Relaxed structures: Bi2Te2Se

One point defect at a time was put into Bi2Te2Se: Te-on-Se antisite; Bi vacancy (next to 3 Se and 3 Te); Bi vacancy (next to 6 Te). The perfect cell has 35 atoms. Its lattice was held, and the atoms relaxed.

Bi2Te2Se (R3m), relaxed in PBE+D3(BJ) (VASP):
{"group": "R3m", "cell": {"a": 4.309, "c": 29.518}, "sites": [["Bi", "3a", 0, 0, 0.4017], ["Bi", "3a", 0, 0, 0.5953], ["Se", "3a", 0, 0, 0.2116], ["Te", "3a", 0, 0, 0.7943], ["Te", "3a", 0, 0, 0.9971]]}

A neutral Te-on-Se antisite in Bi2Te2Se (R3m), 35-atom cell, relaxed in PBE+D3(BJ) (VASP):
{"group": "R3", "cell": {"a": 11.4, "c": 29.518}, "sites": [["Bi", "3a", 0, 0, 0.1187], ["Bi", "3a", 0, 0, 0.3121], ["Bi", "9b", 0.0456, 0.8082, 0.7854], ["Bi", "9b", 0.0513, 0.8123, 0.9796], ["Bi", "9b", 0.1371, 0.4216, 0.1179], ["Bi", "9b", 0.1431, 0.4279, 0.3128], ["Se", "9b", 0.0471, 0.8104, 0.1692], ["Se", "9b", 0.142, 0.4299, 0.5026], ["Te", "3a", 0, 0, 0.5078], ["Te", "3a", 0, 0, 0.7172], ["Te", "3a", 0, 0, 0.9201], ["Te", "9b", 0.0475, 0.8107, 0.3837], ["Te", "9b", 0.0489, 0.8066, 0.5875], ["Te", "9b", 0.1418, 0.4293, 0.9196], ["Te", "9b", 0.1473, 0.4272, 0.7163]]}

A neutral Bi vacancy (next to 3 Se and 3 Te) in Bi2Te2Se (R3m), 35-atom cell, relaxed in PBE+D3(BJ) (VASP):
{"group": "R3", "cell": {"a": 11.4, "c": 29.518}, "sites": [["Bi", "3a", 0, 0, 0.4534], ["Bi", "9b", 0.0456, 0.8045, 0.9291], ["Bi", "9b", 0.0472, 0.8083, 0.121], ["Bi", "9b", 0.1318, 0.4297, 0.458], ["Bi", "9b", 0.1432, 0.4221, 0.2623], ["Se", "3a", 0, 0, 0.644], ["Se", "9b", 0.0485, 0.794, 0.3152], ["Se", "9b", 0.1392, 0.4279, 0.6457], ["Te", "3a", 0, 0, 0.0617], ["Te", "3a", 0, 0, 0.8587], ["Te", "9b", 0.0405, 0.8061, 0.7286], ["Te", "9b", 0.0483, 0.8105, 0.5251], ["Te", "9b", 0.1413, 0.4282, 0.0618], ["Te", "9b", 0.15, 0.437, 0.8601]]}

A neutral Bi vacancy (next to 6 Te) in Bi2Te2Se (R3m), 35-atom cell, relaxed in PBE+D3(BJ) (VASP):
{"group": "R3", "cell": {"a": 11.4, "c": 29.518}, "sites": [["Bi", "3a", 0, 0, 0.2612], ["Bi", "9b", 0.036, 0.8002, 0.9272], ["Bi", "9b", 0.0545, 0.8095, 0.121], ["Bi", "9b", 0.1395, 0.4214, 0.4535], ["Bi", "9b", 0.1403, 0.4279, 0.2627], ["Se", "3a", 0, 0, 0.6462], ["Se", "9b", 0.0476, 0.8102, 0.3127], ["Se", "9b", 0.1384, 0.4287, 0.6478], ["Te", "3a", 0, 0, 0.063], ["Te", "3a", 0, 0, 0.8602], ["Te", "9b", 0.0475, 0.8082, 0.729], ["Te", "9b", 0.0476, 0.8148, 0.5266], ["Te", "9b", 0.1433, 0.4272, 0.8604], ["Te", "9b", 0.1548, 0.4431, 0.0639]]}
